Relaxed structures: GdTi15C16

A second Gd atom was put on Ti sites at different distances from the first, in Gd-doped TiC. All runs used one cell of 32 atoms, in which the atoms and the lattice relaxed.

GdTi15C16 (Im-3m), spin-polarized, relaxed in PBEsol:
{"group": "Im-3m", "cell": {"a": 8.683}, "sites": [["C", "8c", 0.25, 0.25, 0.25], ["C", "12d", 0, 0.25, 0.5], ["C", "12e", 0, 0, 0.2617], ["Gd", "2a", 0, 0, 0], ["Ti", "6b", 0, 0, 0.5], ["Ti", "24h", 0, 0.2525, 0.2525]]}

GdTi15C16 (Im-3m), spin-polarized, relaxed in r2SCAN:
{"group": "Im-3m", "cell": {"a": 8.759}, "sites": [["C", "8c", 0.25, 0.25, 0.25], ["C", "12d", 0, 0.25, 0.5], ["C", "12e", 0, 0, 0.2626], ["Gd", "2a", 0, 0, 0], ["Ti", "6b", 0, 0, 0.5], ["Ti", "24h", 0, 0.2526, 0.2526]]}

GdTi7C8 (Fmmm), close pair, spin-polarized, relaxed in PBEsol:
{"group": "Fmmm", "cell": {"a": 8.783, "b": 12.385, "c": 12.445}, "sites": [["C", "8i", 0, 0, 0.1392], ["C", "8i", 0, 0, 0.3753], ["C", "16k", 0.25, 0.1251, 0.25], ["C", "16m", 0, 0.2445, 0.3693], ["C", "16o", 0.2381, 0.1245, 0.5], ["Gd", "8h", 0, 0.1255, 0], ["Ti", "8h", 0, 0.1227, 0.5], ["Ti", "16j", 0.25, 0.25, 0.1279], ["Ti", "16m", 0, 0.1248, 0.2524], ["Ti", "16n", 0.2441, 0, 0.3725]]}

GdTi7C8 (Fmmm), close pair, spin-polarized, relaxed in r2SCAN:
{"group": "Fmmm", "cell": {"a": 8.864, "b": 12.501, "c": 12.561}, "sites": [["C", "8i", 0, 0, 0.1401], ["C", "8i", 0, 0, 0.3753], ["C", "16k", 0.25, 0.1252, 0.25], ["C", "16m", 0, 0.2441, 0.3688], ["C", "16o", 0.2372, 0.1244, 0.5], ["Gd", "8h", 0, 0.1255, 0], ["Ti", "8h", 0, 0.1227, 0.5], ["Ti", "16j", 0.25, 0.25, 0.128], ["Ti", "16m", 0, 0.1247, 0.2524], ["Ti", "16n", 0.2438, 0, 0.3725]]}

GdTi7C8 (P4/mmm), far pair, spin-polarized, relaxed in PBEsol:
{"group": "P4/mmm", "cell": {"a": 6.217, "c": 4.372}, "sites": [["C", "1b", 0, 0, 0.5], ["C", "1d", 0.5, 0.5, 0.5], ["C", "2e", 0, 0.5, 0.5], ["C", "4j", 0.2613, 0.2613, 0], ["Gd", "1a", 0, 0, 0], ["Ti", "1c", 0.5, 0.5, 0], ["Ti", "2f", 0, 0.5, 0], ["Ti", "4k", 0.256, 0.256, 0.5]]}

GdTi7C8 (P4/mmm), far pair, spin-polarized, relaxed in r2SCAN:
{"group": "P4/mmm", "cell": {"a": 6.276, "c": 4.411}, "sites": [["C", "1b", 0, 0, 0.5], ["C", "1d", 0.5, 0.5, 0.5], ["C", "2e", 0, 0.5, 0.5], ["C", "4j", 0.2621, 0.2621, 0], ["Gd", "1a", 0, 0, 0], ["Ti", "1c", 0.5, 0.5, 0], ["Ti", "2f", 0, 0.5, 0], ["Ti", "4k", 0.2561, 0.2561, 0.5]]}
